Relaxed structures: AlP

In strained AlP, one Al atom in 16 was replaced by Zn or Pb. All runs used one cell of 32 atoms, in which the atoms and the lattice normal to the strained plane relaxed.

Zn substituting for Al in AlP (I-4m2), under -2% of biaxial strain in the (001) plane, 1 in 16, relaxed in PBEsol (GPAW):
{"group": "I-42m", "cell": {"a": 10.719, "c": 11.181}, "sites": [["Al", "2b", 0, 0, 0.5], ["Al", "4c", 0, 0.5, 0], ["Al", "8i", 0.2486, 0.2486, 0.0011], ["Al", "16j", 0.0014, 0.2493, 0.2496], ["P", "8i", 0.1237, 0.1237, 0.1247], ["P", "8i", 0.1251, 0.1251, 0.6252], ["P", "16j", 0.1246, 0.3744, 0.8753], ["Zn", "2a", 0, 0, 0]]}

Pb substituting for Al in AlP (I-4m2), under -2% of biaxial strain in the (001) plane, 1 in 16, spin-polarized, relaxed in PBEsol (GPAW):
{"group": "I-42m", "cell": {"a": 10.719, "c": 11.361}, "sites": [["Al", "2b", 0, 0, 0.5], ["Al", "4c", 0, 0.5, 0], ["Al", "8i", 0.2471, 0.2471, 0.4994], ["Al", "16j", 0.0008, 0.2538, 0.7458], ["P", "8i", 0.1237, 0.1237, 0.6248], ["P", "8i", 0.1384, 0.1384, 0.1387], ["P", "16j", 0.1229, 0.3741, 0.8766], ["Pb", "2a", 0, 0, 0]]}
